Relaxed structures: ZrTiSi2

A uniaxial stress strained ZrTiSi2 along [100]. Positive strain is tensile. Indices refer to the conventional cell of the ordered crystal (Pmn21). The atoms and the rest of the lattice relaxed, so that the only stress is the imposed one.

ZrTiSi2 (Pmn21), -3% uniaxial strain along [100], relaxed in PBE (VASP):
{"group": "Pmn2_1", "cell": {"a": 3.615, "b": 6.867, "c": 5.208}, "sites": [["Si", "2a", 0, 0.2213, 0.8584], ["Si", "2a", 0, 0.6903, 0.6419], ["Ti", "2a", 0, 0.5747, 0.1233], ["Zr", "2a", 0, 0.0763, 0.3764]]}

ZrTiSi2 (Pmn21), -1.5% uniaxial strain along [100], relaxed in PBE (VASP):
{"group": "Pmn2_1", "cell": {"a": 3.671, "b": 6.818, "c": 5.196}, "sites": [["Si", "2a", 0, 0.2217, 0.8587], ["Si", "2a", 0, 0.6906, 0.6415], ["Ti", "2a", 0, 0.5746, 0.1248], ["Zr", "2a", 0, 0.076, 0.375]]}

ZrTiSi2 (Pmn21), +1.5% uniaxial strain along [100], relaxed in PBE (VASP):
{"group": "Pmn2_1", "cell": {"a": 3.783, "b": 6.727, "c": 5.173}, "sites": [["Si", "2a", 0, 0.2224, 0.8588], ["Si", "2a", 0, 0.6913, 0.6412], ["Ti", "2a", 0, 0.5742, 0.1278], ["Zr", "2a", 0, 0.0752, 0.3722]]}

ZrTiSi2 (Pmn21), +3% uniaxial strain along [100], relaxed in PBE (VASP):
{"group": "Pmn2_1", "cell": {"a": 3.839, "b": 6.686, "c": 5.164}, "sites": [["Si", "2a", 0, 0.2228, 0.8587], ["Si", "2a", 0, 0.6916, 0.6413], ["Ti", "2a", 0, 0.574, 0.1292], ["Zr", "2a", 0, 0.0748, 0.3708]]}

ZrTiSi2 (Pmn21), +3% uniaxial strain along [100], other dimensions held, relaxed in PBE (VASP):
{"group": "Pmn2_1", "cell": {"a": 3.839, "b": 6.771, "c": 5.184}, "sites": [["Si", "2a", 0, 0.2226, 0.8584], ["Si", "2a", 0, 0.692, 0.6416], ["Ti", "2a", 0, 0.5732, 0.1289], ["Zr", "2a", 0, 0.0743, 0.3711]]}
